AuAgSn (R3m)

This crystal was modelled from AuAgIn (R3m; itself made from Ag by substitution) by replacing In by Sn.

Method
The geometry is from r2SCAN (VASP, 450 eV cutoff) under symmetry constraints. Values from PBEsol (VASP) and the machine-learned potential PET-OMAD-S follow a separate relaxation.

Computing times, on virtual CPUs of a shared server
Method | k-points | One run
r2SCAN (VASP) | 14×14×14 | not given
r2SCAN (GPAW) | 14×14×14 | 15 min on 6 CPUs
PBEsol (VASP) | 14×14×14 | not given
TPSS (VASP) | 14×14×14 | not given
PET-OMAD-S | n/a | under 1 s on 1 CPU
One run is the wall time to compute the 3-atom cell from scratch, at fixed geometry with those k-points, plus any analysis of its bands, orbitals and charges, which differs between methods.

A machine-learned potential finds that this structure, once disturbed, distorts and gains at least 67 meV per atom. The density of states is a broadened average over interpolated bands, and can be 20% or more from the value at the Fermi level itself. The Fermi velocity is from interpolated bands, which at times puts it 10 to 20% too low.

Structure
The crystal is trigonal (R3m). Its primitive cell in POSCAR format:
AuAgSn
1.0
-1.6453 2.8497 0
1.6453 2.8497 0
-1.6453 -0.9499 -6.6121
Ag Sn Au
1 1 1
Direct
0.0041 0.9918 0.9877
0.2193 0.5614 0.3421
0.7766 0.4468 0.6702

Properties
Method | Formation energy (eV/atom) | Volume per atom (Å³) | Density of states at E_F (states/eV per atom) | Mean Fermi velocity (10⁵ m/s)
r2SCAN | 0.112 | 20.67 | 0.35 | 9.4
PBEsol | 0.046 | 19.75 | 0.33 | 9.7
PET-OMAD-S | 0.047 | 19.74 | n/a | n/a

It has no band gap in r2SCAN.

Stability
At 0 K, PET-OMAD-S finds almost no stiffness against one strain. In r2SCAN it is unstable against its elements.